Cubic La6Al2CO from first principles

This crystal was built from La3AlC (Pm-3m) by replacing 50% of the C by O in an ordered pattern.

Method
r2SCAN: meta-GGA DFT (VASP), gave the structure
PBEsol: plane-wave DFT (VASP), relaxed for itself
PET-OMAD-S: machine-learned potential, relaxed for itself

Computing times, on virtual CPUs of a shared Intel Xeon server
Method | k-points | One run
r2SCAN (VASP) | 7×7×7 | 2.5 min on 4 CPUs
PBEsol (VASP) | 7×7×7 | 3.4 min on 2 CPUs
mBEEF (VASP) | 7×7×7 | 2.1 min on 8 CPUs
TPSS (VASP) | 7×7×7 | 37 min on 2 CPUs
HSE06 (VASP) | 6×6×6 | 16 min on 16 CPUs
HSEsol (VASP) | 6×6×6 | 33 min on 16 CPUs
PET-OMAD-S | n/a | under 1 s on 1 CPU
One run is the wall time to compute the 10-atom cell from scratch, at fixed geometry with those k-points, plus any analysis of its bands, orbitals and charges, which differs between methods. HSE06 (VASP) takes its exact exchange from every second k-point along each axis. HSEsol (VASP) takes its exact exchange from every second k-point along each axis.

The formation energy's elemental references include diamond-cubic C. The thermal expansion is from quasi-harmonic theory to first order, for the perfect crystal. Against 74 measured crystals, r2SCAN's mean coefficient was typically 10% off, and one time in ten 30% or more. PBEsol's was no worse, at 9% and 21%. The phonons were computed in supercells, with k-meshes of their own and a smearing of 0.3 eV. The heat capacity is that of harmonic phonons and any free electrons at the static lattice, with the work of expansion. Against 65 measured crystals, the heat capacity in r2SCAN or PBEsol was typically 1.5% off, and one time in ten 5% or more.

Structure
Cubic, Fm-3m (No. 225), with a = 10.253 Å
O 4a (0, 0, 0)
C 4b (0, 0, 1/2)
Al 8c (1/4, 1/4, 1/4)
La 24e (0, 0, 0.2511)

Stability
At 0 K, r2SCAN finds no imaginary vibration at the zone centre, though PET-OMAD-S finds a vibration that is very soft or unstable.

Properties
Property | Method and value
Formation energy (eV/atom) | r2SCAN gives −0.949, PBEsol gives −0.814
Volume per atom (Å³) | r2SCAN gives 26.95, PBEsol gives 25.83, PET-OMAD-S gives 26.25
Mean linear thermal expansion coefficient at 300 K (10⁻⁶/K) | r2SCAN gives 8.21, PBEsol gives 7.48
Heat capacity at constant pressure at 300 K (J/(K·mol of atoms)) | r2SCAN gives 24.1, PBEsol gives 24.0

It has no band gap in r2SCAN, and the states at the Fermi level are mainly La d. It has none in HSE06 or HSEsol either.